Relaxed structures: BiSb3Te6

Biaxial strain was applied to a sheet of BiSb3Te6 in its plane. Positive strain is tensile. Only the atoms relaxed in the strained cells.

A sheet of BiSb3Te6, +0.5% biaxial strain in its plane, relaxed in PBEsol (GPAW):
10
Lattice="7.4112 0 0 0 4.2719 0 0 0 20.4074" pbc="T T F"
Te 4.864 0 6.521
Te 1.31 2.136 6.555
Sb 2.487 0 8.25
Bi 6.172 2.136 8.257
Te 3.679 2.136 10.246
Te 0.023 0 10.272
Sb 4.94 0 12.167
Sb 1.229 2.136 12.238
Te 2.484 0 13.884
Te 6.161 2.136 13.865

A sheet of BiSb3Te6, +1% biaxial strain in its plane, relaxed in PBEsol (GPAW):
10
Lattice="7.4481 0 0 0 4.2932 0 0 0 20.4074" pbc="T T F"
Te 4.886 0 6.54
Te 1.318 2.147 6.575
Sb 2.5 0 8.261
Bi 6.202 2.147 8.265
Te 3.699 2.147 10.246
Te 0.022 0 10.271
Sb 4.965 0 12.158
Sb 1.235 2.147 12.227
Te 6.193 2.147 13.846
Te 2.495 0 13.864

A sheet of BiSb3Te6, +1.5% biaxial strain in its plane, relaxed in PBEsol (GPAW):
10
Lattice="7.485 0 0 0 4.3144 0 0 0 20.4074" pbc="T T F"
Te 4.908 0 6.558
Te 1.327 2.157 6.595
Sb 2.513 0 8.272
Bi 6.232 2.157 8.273
Te 3.72 2.157 10.248
Te 0.02 0 10.269
Sb 4.99 0 12.15
Sb 1.24 2.157 12.216
Te 2.507 0 13.844
Te 6.225 2.157 13.829
